Computed properties of Sc2OS (R-3m)

This crystal was modelled from Sc2NS (R-3m) by replacing N by O.

We optimised the atoms and lattice with plane-wave PBEsol in our DFT code, keeping the symmetry. For comparison we relaxed it with the machine-learned potential SevenNet-l3i5.

Computing times, on virtual CPUs of a shared AMD EPYC server
Method | k-points | One run
PBEsol (our DFT code) | 12×12×12 | 26 s on 1 CPU
r2SCAN (our DFT code) | 12×12×12 | 60 s on 1 CPU
r2SCAN-L (VASP) | 12×12×12 | not given
HSE06 (our DFT code) | 10×10×10 | 51 s on 4 CPUs
RPA@r2SCAN (VASP) | n/a | not given
SevenNet-l3i5 | n/a | under 1 s on 1 CPU
One run is the wall time to compute the 4-atom cell from scratch, at fixed geometry with those k-points, plus any analysis of its bands, orbitals and charges, which differs between methods. The RPA's time for a cell covers about twenty starts of its program, on the primitive cell and several k-meshes, which count as one run.

The formation energy's elemental references include the S8 molecule. The plasma energy is the unscreened one, from the bands' slopes on the Fermi surface, which was sampled on a fine grid of its own, and not on the k-mesh. It is not the plasmon's energy, which is shifted by transitions between bands. Among metals that have been measured, Drude fits to optical data mostly come within 10% of such values for simple and noble metals. They are up to about 40% lower for transition metals and their compounds, and lower still for strongly correlated ones. The mean over directions is a root mean square, and can be far from the value in any one direction: here the values in the basal plane and along c differ by a factor of up to 1.6. The product ρλ of resistivity and mean free path follows from the Fermi surface alone, which was sampled on a fine grid of its own, and not on the k-mesh. It assumes one mean free path λ for all electrons, and gives neither ρ nor λ by itself. The smaller it is, the less resistivity a thin film's or wire's surfaces add. As a guide to real films it is rough: among metals that have been measured, fits to resistivity against thickness match it for some, and are larger for most, at times tenfold. The mean over directions is a harmonic one, and can be far from the value in any one direction: here the values in the basal plane and along c differ by a factor of up to 2.3.

data_Sc2OS
_symmetry_space_group_name_H-M 'R-3m'
_symmetry_Int_Tables_number 166
_cell_length_a 3.354
_cell_length_b 3.354
_cell_length_c 16.987
_cell_angle_alpha 90
_cell_angle_beta 90
_cell_angle_gamma 120
loop_
_atom_site_label
_atom_site_fract_x
_atom_site_fract_y
_atom_site_fract_z
O1 0 0 0
S1 0 0 0.5
Sc1 0 0 0.2662

At 0 K, PBEsol finds no imaginary vibration in a supercell of 500 atoms. The RPA's numerical error is about 5 meV per atom in a crystal with a clear gap and 15 in one without, or at times three times that, so it doesn't resolve smaller differences. In RPA@r2SCAN (VASP), at the PBEsol geometry and so with some strain energy, this crystal's formation energy from the elements is −2.480 eV/atom.

Property | PBEsol | SevenNet-l3i5
Formation energy (eV/atom) | −2.439 | −2.380
Volume per atom (Å³) | 13.79 | 13.98
Drude plasma energy (mean over directions), in eV | 1.70 | n/a
Resistivity times mean free path, ρλ (mean over directions), in 10⁻¹⁶ Ω m² | 58.3 | n/a

It has no band gap in PBEsol, and the states at the Fermi level are mainly Sc d. It has none in HSE06 either.